Relaxed structures: Zr3PtPd2Al3

In Zr3PtPd2Al3, every Pt atom was replaced by Cu, Ru or Rh. Each began in the structure of Zr3PtPd2Al3, and the atoms and the lattice relaxed within its symmetry.

Zr3PtPd2Al3 (P-62m), relaxed in optB88-vdW (Quantum ESPRESSO):
{"group": "P-62m", "cell": {"a": 6.922, "c": 3.877}, "sites": [["Al", "3g", 0, 0.2506, 0.5], ["Pd", "2d", "1/3", "2/3", 0.5], ["Pt", "1a", 0, 0, 0], ["Zr", "3f", 0, 0.5906, 0]]}

Zr3CuPd2Al3 (P-62m), relaxed in PBEsol (our DFT code):
{"group": "P-62m", "cell": {"a": 7.091, "c": 3.51}, "sites": [["Al", "3g", 0, 0.2505, 0.5], ["Cu", "1a", 0, 0, 0], ["Pd", "2d", "1/3", "2/3", 0.5], ["Zr", "3f", 0, 0.6031, 0]]}

Zr3CuPd2Al3 (P-62m), relaxed in optB88-vdW (Quantum ESPRESSO):
{"group": "P-62m", "cell": {"a": 7.112, "c": 3.584}, "sites": [["Al", "3g", 0, 0.2489, 0.5], ["Cu", "1a", 0, 0, 0], ["Pd", "2d", "1/3", "2/3", 0.5], ["Zr", "3f", 0, 0.6028, 0]]}

Zr3RuPd2Al3 (P-62m), relaxed in PBEsol (our DFT code):
{"group": "P-62m", "cell": {"a": 6.558, "c": 4.175}, "sites": [["Al", "3g", 0, 0.2405, 0.5], ["Pd", "2d", "1/3", "2/3", 0.5], ["Ru", "1a", 0, 0, 0], ["Zr", "3f", 0, 0.5901, 0]]}

Zr3RuPd2Al3 (P-62m), relaxed in optB88-vdW (Quantum ESPRESSO):
{"group": "P-62m", "cell": {"a": 6.62, "c": 4.206}, "sites": [["Al", "3g", 0, 0.2406, 0.5], ["Pd", "2d", "1/3", "2/3", 0.5], ["Ru", "1a", 0, 0, 0], ["Zr", "3f", 0, 0.5915, 0]]}

Zr3RhPd2Al3 (P-62m), relaxed in PBEsol (our DFT code):
{"group": "P-62m", "cell": {"a": 7.137, "c": 3.508}, "sites": [["Al", "3g", 0, 0.257, 0.5], ["Pd", "2d", "1/3", "2/3", 0.5], ["Rh", "1a", 0, 0, 0], ["Zr", "3f", 0, 0.6008, 0]]}

Zr3RhPd2Al3 (P-62m), relaxed in optB88-vdW (Quantum ESPRESSO):
{"group": "P-62m", "cell": {"a": 7.171, "c": 3.572}, "sites": [["Al", "3g", 0, 0.2563, 0.5], ["Pd", "2d", "1/3", "2/3", 0.5], ["Rh", "1a", 0, 0, 0], ["Zr", "3f", 0, 0.6008, 0]]}
